Relaxed structures: TiSn3S6Se2

In TiSn3S6Se2, one Sn atom in 12 (site 3 of 3) was replaced by In or Sb. All runs used one cell of 48 atoms, in which the atoms and the lattice relaxed.

TiSn3S6Se2 (P3m1), relaxed in r2SCAN+D3(BJ):
{"group": "P3m1", "cell": {"a": 3.65, "c": 23.899}, "sites": [["S", "1a", 0, 0, 0.7602], ["S", "1a", 0, 0, 0.993], ["S", "1b", "1/3", "2/3", 0.1156], ["S", "1b", "1/3", "2/3", 0.6334], ["S", "1c", "2/3", "1/3", 0.3751], ["S", "1c", "2/3", "1/3", 0.869], ["Se", "1a", 0, 0, 0.2456], ["Se", "1a", 0, 0, 0.504], ["Sn", "1b", "1/3", "2/3", 0.3134], ["Sn", "1c", "2/3", "1/3", 0.0542], ["Sn", "1c", "2/3", "1/3", 0.5719], ["Ti", "1b", "1/3", "2/3", 0.8145]]}

TiSn3S6Se2 (P3m1), relaxed in rVV10:
{"group": "P3m1", "cell": {"a": 3.724, "c": 23.597}, "sites": [["S", "1a", 0, 0, 0.7595], ["S", "1a", 0, 0, 0.9911], ["S", "1b", "1/3", "2/3", 0.118], ["S", "1b", "1/3", "2/3", 0.6356], ["S", "1c", "2/3", "1/3", 0.3775], ["S", "1c", "2/3", "1/3", 0.8694], ["Se", "1a", 0, 0, 0.2431], ["Se", "1a", 0, 0, 0.5013], ["Sn", "1b", "1/3", "2/3", 0.3137], ["Sn", "1c", "2/3", "1/3", 0.0545], ["Sn", "1c", "2/3", "1/3", 0.5719], ["Ti", "1b", "1/3", "2/3", 0.8143]]}

TiSn3S6Se2 (P3m1), relaxed in r2SCAN+D3(BJ)-ATM:
{"group": "P3m1", "cell": {"a": 3.654, "c": 24.096}, "sites": [["S", "1a", 0, 0, 0.3746], ["S", "1a", 0, 0, 0.8686], ["S", "1b", "1/3", "2/3", 0.7607], ["S", "1b", "1/3", "2/3", 0.9935], ["S", "1c", "2/3", "1/3", 0.1151], ["S", "1c", "2/3", "1/3", 0.633], ["Se", "1b", "1/3", "2/3", 0.2461], ["Se", "1b", "1/3", "2/3", 0.5045], ["Sn", "1a", 0, 0, 0.0542], ["Sn", "1a", 0, 0, 0.5719], ["Sn", "1c", "2/3", "1/3", 0.3134], ["Ti", "1c", "2/3", "1/3", 0.8145]]}

In substituting for Sn (site 3 of 3) in TiSn3S6Se2 (P3m1), 1 in 12, spin-polarized, relaxed in r2SCAN+D3(BJ):
{"group": "P3m1", "cell": {"a": 7.286, "c": 24.014}, "sites": [["In", "1a", 0, 0, 0.5765], ["S", "1a", 0, 0, 0.3741], ["S", "1a", 0, 0, 0.8694], ["S", "1b", "1/3", "2/3", 0.1152], ["S", "1b", "1/3", "2/3", 0.6339], ["S", "1c", "2/3", "1/3", 0.7619], ["S", "1c", "2/3", "1/3", 0.9929], ["S", "3d", 0.1666, 0.3332, 0.993], ["S", "3d", 0.1668, 0.3335, 0.7605], ["S", "3d", 0.3335, 0.1667, 0.1152], ["S", "3d", 0.3411, 0.1706, 0.6344], ["S", "3d", 0.5001, 0.0002, 0.374], ["S", "3d", 0.5001, 0.0002, 0.8692], ["Se", "1c", "2/3", "1/3", 0.2448], ["Se", "1c", "2/3", "1/3", 0.5032], ["Se", "3d", 0.1667, 0.3333, 0.2449], ["Se", "3d", 0.1686, 0.3371, 0.5033], ["Sn", "1a", 0, 0, 0.054], ["Sn", "1b", "1/3", "2/3", 0.3126], ["Sn", "3d", 0.3334, 0.1667, 0.3125], ["Sn", "3d", 0.5, 0, 0.0539], ["Sn", "3d", 0.501, 0.0019, 0.5732], ["Ti", "1b", "1/3", "2/3", 0.8227], ["Ti", "3d", 0.3249, 0.1624, 0.8122]]}

In substituting for Sn (site 3 of 3) in TiSn3S6Se2 (P3m1), 1 in 12, spin-polarized, relaxed in rVV10:
{"group": "P3m1", "cell": {"a": 7.435, "c": 23.724}, "sites": [["In", "1a", 0, 0, 0.5771], ["S", "1a", 0, 0, 0.3765], ["S", "1a", 0, 0, 0.8702], ["S", "1b", "1/3", "2/3", 0.1178], ["S", "1b", "1/3", "2/3", 0.6356], ["S", "1c", "2/3", "1/3", 0.7624], ["S", "1c", "2/3", "1/3", 0.9913], ["S", "3d", 0.0014, 0.5007, 0.8697], ["S", "3d", 0.1658, 0.3317, 0.7593], ["S", "3d", 0.1665, 0.333, 0.9915], ["S", "3d", 0.3337, 0.1669, 0.1179], ["S", "3d", 0.3416, 0.1708, 0.636], ["S", "3d", 0.5001, 0.0002, 0.3764], ["Se", "1c", "2/3", "1/3", 0.2424], ["Se", "1c", "2/3", "1/3", 0.5], ["Se", "3d", 0.1668, 0.3335, 0.2425], ["Se", "3d", 0.1678, 0.3355, 0.5004], ["Sn", "1a", 0, 0, 0.0547], ["Sn", "1b", "1/3", "2/3", 0.3129], ["Sn", "3d", 0.3335, 0.1668, 0.3127], ["Sn", "3d", 0.5, 0, 0.0544], ["Sn", "3d", 0.5009, 0.0018, 0.5728], ["Ti", "1b", "1/3", "2/3", 0.8256], ["Ti", "3d", 0.3203, 0.1601, 0.8108]]}

In substituting for Sn (site 3 of 3) in TiSn3S6Se2 (P3m1), 1 in 12, spin-polarized, relaxed in r2SCAN+D3(BJ)-ATM:
{"group": "P3m1", "cell": {"a": 7.293, "c": 24.212}, "sites": [["In", "1a", 0, 0, 0.5765], ["S", "1a", 0, 0, 0.3734], ["S", "1a", 0, 0, 0.8691], ["S", "1b", "1/3", "2/3", 0.1146], ["S", "1b", "1/3", "2/3", 0.6334], ["S", "1c", "2/3", "1/3", 0.7624], ["S", "1c", "2/3", "1/3", 0.9934], ["S", "3d", 0.1666, 0.3332, 0.9934], ["S", "3d", 0.1668, 0.3335, 0.761], ["S", "3d", 0.3335, 0.1667, 0.1147], ["S", "3d", 0.3411, 0.1705, 0.6339], ["S", "3d", 0.5001, 0.0002, 0.3734], ["S", "3d", 0.5001, 0.0003, 0.8689], ["Se", "1c", "2/3", "1/3", 0.2452], ["Se", "1c", "2/3", "1/3", 0.5038], ["Se", "3d", 0.1667, 0.3334, 0.2453], ["Se", "3d", 0.1686, 0.3373, 0.5039], ["Sn", "1a", 0, 0, 0.054], ["Sn", "1b", "1/3", "2/3", 0.3125], ["Sn", "3d", 0.3334, 0.1667, 0.3124], ["Sn", "3d", 0.5, 0, 0.0539], ["Sn", "3d", 0.501, 0.002, 0.5733], ["Ti", "1b", "1/3", "2/3", 0.823], ["Ti", "3d", 0.3246, 0.1623, 0.8122]]}

Sb substituting for Sn (site 3 of 3) in TiSn3S6Se2 (P3m1), 1 in 12, spin-polarized, relaxed in r2SCAN+D3(BJ):
{"group": "P3m1", "cell": {"a": 7.309, "c": 23.892}, "sites": [["S", "1a", 0, 0, 0.3749], ["S", "1a", 0, 0, 0.8692], ["S", "1b", "1/3", "2/3", 0.1156], ["S", "1b", "1/3", "2/3", 0.6333], ["S", "1c", "2/3", "1/3", 0.7612], ["S", "1c", "2/3", "1/3", 0.993], ["S", "3d", 0, 0.5, 0.869], ["S", "3d", 0.1666, 0.3332, 0.9931], ["S", "3d", 0.1668, 0.3336, 0.7601], ["S", "3d", 0.3335, 0.1667, 0.1156], ["S", "3d", 0.3389, 0.1694, 0.6344], ["S", "3d", 0.5001, 0.0001, 0.375], ["Sb", "1a", 0, 0, 0.5709], ["Se", "1c", "2/3", "1/3", 0.2455], ["Se", "1c", "2/3", "1/3", 0.5042], ["Se", "3d", 0.1667, 0.3335, 0.2455], ["Se", "3d", 0.1694, 0.3389, 0.5029], ["Sn", "1a", 0, 0, 0.0542], ["Sn", "1b", "1/3", "2/3", 0.3133], ["Sn", "3d", 0.3333, 0.1666, 0.3132], ["Sn", "3d", 0.5, 0, 0.0541], ["Sn", "3d", 0.5004, 0.0007, 0.5723], ["Ti", "1b", "1/3", "2/3", 0.8223], ["Ti", "3d", 0.3249, 0.1624, 0.8121]]}

Sb substituting for Sn (site 3 of 3) in TiSn3S6Se2 (P3m1), 1 in 12, spin-polarized, relaxed in rVV10:
{"group": "P3m1", "cell": {"a": 7.462, "c": 23.594}, "sites": [["S", "1a", 0, 0, 0.3772], ["S", "1a", 0, 0, 0.8701], ["S", "1b", "1/3", "2/3", 0.1185], ["S", "1b", "1/3", "2/3", 0.6351], ["S", "1c", "2/3", "1/3", 0.7618], ["S", "1c", "2/3", "1/3", 0.9916], ["S", "3d", 0.0016, 0.5008, 0.8696], ["S", "3d", 0.1657, 0.3315, 0.7591], ["S", "3d", 0.1665, 0.3329, 0.9919], ["S", "3d", 0.3337, 0.1668, 0.1185], ["S", "3d", 0.3388, 0.1694, 0.636], ["S", "3d", 0.5, 0.0001, 0.3774], ["Sb", "1a", 0, 0, 0.57], ["Se", "1c", "2/3", "1/3", 0.243], ["Se", "1c", "2/3", "1/3", 0.501], ["Se", "3d", 0.1669, 0.3337, 0.243], ["Se", "3d", 0.1696, 0.3393, 0.4996], ["Sn", "1a", 0, 0, 0.0552], ["Sn", "1b", "1/3", "2/3", 0.3135], ["Sn", "3d", 0.3332, 0.1666, 0.3133], ["Sn", "3d", 0.5, 0.0001, 0.0549], ["Sn", "3d", 0.5004, 0.0009, 0.5718], ["Ti", "1b", "1/3", "2/3", 0.8255], ["Ti", "3d", 0.3198, 0.1599, 0.8107]]}

Sb substituting for Sn (site 3 of 3) in TiSn3S6Se2 (P3m1), 1 in 12, spin-polarized, relaxed in r2SCAN+D3(BJ)-ATM:
{"group": "P3m1", "cell": {"a": 7.316, "c": 24.081}, "sites": [["S", "1a", 0, 0, 0.3744], ["S", "1a", 0, 0, 0.8688], ["S", "1b", "1/3", "2/3", 0.1151], ["S", "1b", "1/3", "2/3", 0.6328], ["S", "1c", "2/3", "1/3", 0.7617], ["S", "1c", "2/3", "1/3", 0.9935], ["S", "3d", 0, 0.5, 0.8686], ["S", "3d", 0.1666, 0.3332, 0.9936], ["S", "3d", 0.1668, 0.3335, 0.7605], ["S", "3d", 0.3335, 0.1667, 0.1151], ["S", "3d", 0.3388, 0.1694, 0.6339], ["S", "3d", 0.5001, 0.0001, 0.3745], ["Sb", "1a", 0, 0, 0.5709], ["Se", "1c", "2/3", "1/3", 0.246], ["Se", "1c", "2/3", "1/3", 0.5048], ["Se", "3d", 0.1668, 0.3335, 0.246], ["Se", "3d", 0.1694, 0.3389, 0.5035], ["Sn", "1a", 0, 0, 0.0542], ["Sn", "1b", "1/3", "2/3", 0.3133], ["Sn", "3d", 0.3333, 0.1666, 0.3132], ["Sn", "3d", 0.5, 0, 0.0541], ["Sn", "3d", 0.5004, 0.0007, 0.5723], ["Ti", "1b", "1/3", "2/3", 0.8225], ["Ti", "3d", 0.3246, 0.1623, 0.8121]]}
